Relaxed structures: HfCo8

In HfCo8, one Co atom in 24 (next to 10 Co and 2 Hf) was replaced by Ni or Ir. All runs used one cell of 27 atoms, in which the atoms and the lattice relaxed.

HfCo8 (I4/mmm), spin-polarized, relaxed in PBEsol:
{"group": "I4/mmm", "cell": {"a": 7.573, "c": 3.568}, "sites": [["Co", "8h", 0.1795, 0.1795, 0.5], ["Co", "8i", 0, 0.3448, 0], ["Hf", "2a", 0, 0, 0]]}

Ni substituting for Co (next to 10 Co and 2 Hf) in HfCo8 (I4/mmm), 1 in 24, spin-polarized, relaxed in PBEsol:
{"group": "Fmm2", "cell": {"a": 10.695, "b": 10.707, "c": 10.718}, "sites": [["Co", "4a", 0, 0, 0.3204], ["Co", "8c", 0, 0.1663, 0.8216], ["Co", "8c", 0, 0.1672, 0.1802], ["Co", "8d", 0.171, 0, 0.8279], ["Co", "8d", 0.1735, 0, 0.1725], ["Co", "8d", 0.1794, 0, 0.4984], ["Co", "16e", 0.1719, 0.1672, 0.6728], ["Co", "16e", 0.1726, 0.1663, 0.3277], ["Co", "16e", 0.1798, 0.1666, 0.0006], ["Hf", "4a", 0, 0, 0.0017], ["Hf", "8c", 0, 0.1679, 0.4994], ["Ni", "4a", 0, 0, 0.6735]]}

Ni substituting for Co (next to 10 Co and 2 Hf) in HfCo8 (I4/mmm), 1 in 24, spin-polarized, relaxed in r2SCAN:
{"group": "Fmm2", "cell": {"a": 10.744, "b": 10.863, "c": 10.873}, "sites": [["Co", "4a", 0, 0, 0.6797], ["Co", "8c", 0, 0.1718, 0.173], ["Co", "8c", 0, 0.1728, 0.8263], ["Co", "8c", 0, 0.1796, 0.5001], ["Co", "8d", 0.1667, 0, 0.1795], ["Co", "8d", 0.1669, 0, 0.8197], ["Co", "16e", 0.1663, 0.1804, 0.9993], ["Co", "16e", 0.1668, 0.1729, 0.3269], ["Co", "16e", 0.1668, 0.1731, 0.6727], ["Hf", "4a", 0, 0, 0.9988], ["Hf", "8d", 0.1681, 0, 0.4999], ["Ni", "4a", 0, 0, 0.3289]]}

Ir substituting for Co (next to 10 Co and 2 Hf) in HfCo8 (I4/mmm), 1 in 24, spin-polarized, relaxed in PBEsol:
{"group": "Fmm2", "cell": {"a": 10.718, "b": 10.786, "c": 10.784}, "sites": [["Co", "4a", 0, 0, 0.6801], ["Co", "8c", 0, 0.1657, 0.8205], ["Co", "8c", 0, 0.1703, 0.1765], ["Co", "8d", 0.1722, 0, 0.8277], ["Co", "8d", 0.175, 0, 0.1703], ["Co", "8d", 0.1797, 0, 0.5011], ["Co", "16e", 0.1726, 0.1663, 0.6726], ["Co", "16e", 0.1735, 0.1686, 0.3271], ["Co", "16e", 0.1807, 0.1661, 0.9996], ["Hf", "4a", 0, 0, 0.0008], ["Hf", "8c", 0, 0.1697, 0.502], ["Ir", "4a", 0, 0, 0.3254]]}

Ir substituting for Co (next to 10 Co and 2 Hf) in HfCo8 (I4/mmm), 1 in 24, spin-polarized, relaxed in r2SCAN:
{"group": "Fmm2", "cell": {"a": 10.818, "b": 10.904, "c": 10.941}, "sites": [["Co", "4a", 0, 0, 0.68], ["Co", "8c", 0, 0.1721, 0.8268], ["Co", "8c", 0, 0.1753, 0.1714], ["Co", "8c", 0, 0.181, 0.5], ["Co", "8d", 0.1651, 0, 0.8205], ["Co", "8d", 0.1714, 0, 0.1782], ["Co", "16e", 0.1665, 0.1808, 0.9999], ["Co", "16e", 0.1667, 0.1728, 0.6729], ["Co", "16e", 0.1684, 0.1744, 0.3265], ["Hf", "4a", 0, 0, 0.0013], ["Hf", "8d", 0.1689, 0, 0.5008], ["Ir", "4a", 0, 0, 0.3263]]}
